Relaxed structures: Sr2RuFeO6

In Sr2RuFeO6, one Fe atom in 4 was replaced by Co or Ga. All runs used one cell of 40 atoms, in which the atoms and the lattice relaxed.

Ga substituting for Fe in Sr2RuFeO6 (Fm-3m), 1 in 4, spin-polarized, not the ground state, relaxed in PBE (VASP):
{"group": "Pm-3m", "cell": {"a": 7.896}, "sites": [["Fe", "3c", 0, 0.5, 0.5], ["Ga", "1a", 0, 0, 0], ["O", "6e", 0, 0, 0.2517], ["O", "6f", 0.2511, 0.5, 0.5], ["O", "12h", 0, 0.2494, 0.5], ["Ru", "1b", 0.5, 0.5, 0.5], ["Ru", "3d", 0, 0, 0.5], ["Sr", "8g", 0.2507, 0.2507, 0.2507]]}
